Relaxed structures: Ge7Si5

In Ge7Si5, one Si atom in 15 (site 1 of 5) was replaced by B or In. All runs used one cell of 36 atoms, in which the atoms and the lattice relaxed.

B substituting for Si (site 1 of 5) in Ge7Si5 (P3m1), 1 in 15, relaxed in r2SCAN (VASP):
{"group": "P31m", "cell": {"a": 6.769, "c": 19.091}, "sites": [["B", "1a", 0, 0, 0.9997], ["Ge", "1a", 0, 0, 0.4988], ["Ge", "2b", "1/3", "2/3", 0.4989], ["Ge", "3c", 0, 0.3268, 0.8402], ["Ge", "3c", 0, 0.3343, 0.3316], ["Ge", "3c", 0, 0.3349, 0.203], ["Ge", "3c", 0, 0.6655, 0.6727], ["Ge", "3c", 0, 0.6664, 0.5441], ["Ge", "3c", 0, 0.6696, 0.1572], ["Si", "1a", 0, 0, 0.3729], ["Si", "1a", 0, 0, 0.8913], ["Si", "2b", "1/3", "2/3", 0.0011], ["Si", "2b", "1/3", "2/3", 0.3735], ["Si", "2b", "1/3", "2/3", 0.8785], ["Si", "3c", 0, 0.3312, 0.7145], ["Si", "3c", 0, 0.7001, 0.0312]]}

B substituting for Si (site 1 of 5) in Ge7Si5 (P3m1), 1 in 15, relaxed in PBEsol (GPAW):
{"group": "P31m", "cell": {"a": 6.779, "c": 19.116}, "sites": [["B", "1a", 0, 0, 0.9999], ["Ge", "1a", 0, 0, 0.4987], ["Ge", "2b", "1/3", "2/3", 0.4989], ["Ge", "3c", 0, 0.3262, 0.8407], ["Ge", "3c", 0, 0.3344, 0.3312], ["Ge", "3c", 0, 0.3348, 0.2026], ["Ge", "3c", 0, 0.6654, 0.6729], ["Ge", "3c", 0, 0.6664, 0.5444], ["Ge", "3c", 0, 0.6693, 0.1566], ["Si", "1a", 0, 0, 0.3727], ["Si", "1a", 0, 0, 0.8922], ["Si", "2b", "1/3", "2/3", 0.0015], ["Si", "2b", "1/3", "2/3", 0.3734], ["Si", "2b", "1/3", "2/3", 0.8789], ["Si", "3c", 0, 0.3311, 0.7149], ["Si", "3c", 0, 0.7015, 0.0304]]}

In substituting for Si (site 1 of 5) in Ge7Si5 (P3m1), 1 in 15, relaxed in r2SCAN (VASP):
{"group": "P31m", "cell": {"a": 6.868, "c": 19.332}, "sites": [["Ge", "1a", 0, 0, 0.4992], ["Ge", "2b", "1/3", "2/3", 0.499], ["Ge", "3c", 0, 0.3312, 0.2074], ["Ge", "3c", 0, 0.3321, 0.3347], ["Ge", "3c", 0, 0.335, 0.8342], ["Ge", "3c", 0, 0.6629, 0.1634], ["Ge", "3c", 0, 0.667, 0.5424], ["Ge", "3c", 0, 0.6679, 0.6697], ["In", "1a", 0, 0, 0.0012], ["Si", "1a", 0, 0, 0.3754], ["Si", "1a", 0, 0, 0.8691], ["Si", "2b", "1/3", "2/3", 0.0005], ["Si", "2b", "1/3", "2/3", 0.3746], ["Si", "2b", "1/3", "2/3", 0.8771], ["Si", "3c", 0, 0.3355, 0.7096], ["Si", "3c", 0, 0.6444, 0.0395]]}

In substituting for Si (site 1 of 5) in Ge7Si5 (P3m1), 1 in 15, relaxed in PBEsol (GPAW):
{"group": "P31m", "cell": {"a": 6.878, "c": 19.347}, "sites": [["Ge", "1a", 0, 0, 0.4993], ["Ge", "2b", "1/3", "2/3", 0.499], ["Ge", "3c", 0, 0.331, 0.2072], ["Ge", "3c", 0, 0.332, 0.3345], ["Ge", "3c", 0, 0.3351, 0.8346], ["Ge", "3c", 0, 0.6628, 0.1631], ["Ge", "3c", 0, 0.667, 0.5425], ["Ge", "3c", 0, 0.668, 0.6699], ["In", "1a", 0, 0, 0.0014], ["Si", "1a", 0, 0, 0.3753], ["Si", "1a", 0, 0, 0.8698], ["Si", "2b", "1/3", "2/3", 0.0006], ["Si", "2b", "1/3", "2/3", 0.3744], ["Si", "2b", "1/3", "2/3", 0.8774], ["Si", "3c", 0, 0.3355, 0.7098], ["Si", "3c", 0, 0.6453, 0.0389]]}
